CuAg3V4O12 (Immm)

This crystal was derived from CuVO3 (Im-3) by replacing 75% of the Cu by Ag in an ordered pattern.

Method
VASP relaxed the cell in r2SCAN, with PBE PAW potentials (O, V_sv, Cu, Ag), a 520 eV cutoff, Gaussian smearing of 0.1 eV. A copy was also relaxed with the machine-learned potential PET-MAD-S 1.6.

Computing times, on virtual CPUs of a shared Intel Xeon server
Method | k-points | One run
r2SCAN (VASP) | 6×6×6 | not given
r2SCAN (GPAW) | 6×6×6 | 16 min on 8 CPUs
PET-MAD-S 1.6 | n/a | under 1 s on 1 CPU
PBEsol+DMFT (w2dynamics) | 6×6×6 | not given
One run is the wall time to compute the 20-atom cell from scratch, at fixed geometry with those k-points, plus any analysis of its bands, orbitals and charges, which differs between methods. DMFT's k-points and times are for primitive cells, which can have fewer atoms, and one run covers its bands and all the iterations of its loop.

The density of states is a broadened average over interpolated bands, and can be 20% or more from the value at the Fermi level itself. A review of the runs doubts the density of states, as the average over energy may be far from the value at the Fermi level itself, and can even change the other way.

Structure
data_CuAg3V4O12
_symmetry_space_group_name_H-M 'Immm'
_symmetry_Int_Tables_number 71
_cell_length_a 7.366
_cell_length_b 7.366
_cell_length_c 7.448
_cell_angle_alpha 90
_cell_angle_beta 90
_cell_angle_gamma 90
loop_
_atom_site_label
_atom_site_fract_x
_atom_site_fract_y
_atom_site_fract_z
O1 0 0.2214 0.2935
O2 0.2695 0 0.2011
O3 0.1913 0.3052 0
V1 0.25 0.25 0.25
Ag1 0 0 0
Ag2 0.5 0 0
Cu1 0 0.5 0
Ag3 0 0 0.5

Properties
Formation energy (eV/atom): r2SCAN gives −1.763
Volume per atom (Å³): r2SCAN gives 10.10, PET-MAD-S 1.6 gives 10.06
Bulk modulus (GPa): PET-MAD-S 1.6 gives 222
Density of states within 0.4 eV of E_F (states/eV per atom): r2SCAN gives 0.34

It has no band gap in r2SCAN. Dynamical mean-field theory (PBEsol+DMFT in w2dynamics; U = 9.4 eV and J = 0.98 eV on Cu d; U = 5.8 eV and J = 0.64 eV on V d; a static U of 8 eV on O p) describes the paramagnet at 600 K. Such results depend on U and J, and some true Mott insulators stay metals. The paramagnet is a metal whose carriers scatter off the localised d electrons of Cu, so no mass enhancement is given. It has unscreened d moments of up to 0.8 μB.

Stability
At 0 K, PET-MAD-S 1.6 finds it unstable, with imaginary vibration at the zone centre (down to 315i cm⁻¹).